PbCu2GeO4 (I222)

PbCu2GeO4 was modelled from SrAg2GeO4 (I222) by replacing Sr by Pb, then replacing Ag by Cu.

Structure relaxed by r2SCAN in the program VASP. Relaxed separately: the hybrid HSE06 (VASP) and PBEsol (VASP).

Computing times, on virtual CPUs of a shared Intel Xeon server
Method | k-points | One run
r2SCAN (VASP) | 6×6×6 | 4.2 min on 2 CPUs
PBEsol (VASP) | 6×6×6 | 2 min on 1 CPU
mBJ (VASP) | 6×6×6 | 11 min on 1 CPU
HSE06 (VASP) | 3×3×3 | 8 min on 4 CPUs
SCAN0 (VASP) | 3×3×3 | 6.5 min on 6 CPUs
One run is the wall time to compute the 8-atom cell from scratch, at fixed geometry with those k-points, plus any analysis of its bands, orbitals and charges, which differs between methods. Semilocal runs correct the energies, forces and stresses of HSE06 (VASP) and SCAN0 (VASP) for a coarse k-mesh, and a single run's time leaves them out.

Spin-orbit coupling is left out of the properties listed below, though the crystal holds Pb. The HSE06 k-mesh is coarse, which can put its gap about 0.05 eV off.

The crystal is orthorhombic (I222). Its primitive cell in POSCAR format:
PbCu2GeO4
1.0
-2.7173 2.7345 3.5143
2.7173 -2.7345 3.5143
2.7173 2.7345 -3.5143
O Ge Pb Cu
4 1 1 2
Direct
0.4763 0.3426 0.5109
0.8316 0.9653 0.4891
0.5237 0.0347 0.8663
0.1684 0.6574 0.1337
0.5 0 0.5
0 0.5 0.5
0.3128 0.3128 0
0.6872 0.6872 0

Ge has 4 O at 1.78 Å.

Property | r2SCAN | HSE06 | PBEsol
Band gap (eV) | 0.99 | 2.03 | 0.77
Formation energy (eV/atom) | −1.141 | −1.064 | −1.054
Volume per atom (Å³) | 13.06 | 13.23 | 12.86
Harmonic-mean electron mass (m_e) | 1.101 | n/a | 1.172
Harmonic-mean hole mass (m_e) | 1.14 | n/a | 1.03

In r2SCAN the gap is indirect; the valence edge is mainly Cu d and O p; the conduction edge is mainly Cu d, Pb p and O p. SCAN0 typically makes a semiconductor's gap 0.7 eV too wide. The hybrid SCAN0 in the program VASP disagrees on the band gap, giving 2.92 eV. TASK in the program GPAW has no result, as it didn't converge within the allowed steps.

At 0 K, the machine-learned potential MACE-MPA-0 finds it unstable, with imaginary vibration at the zone centre (down to 44i cm⁻¹).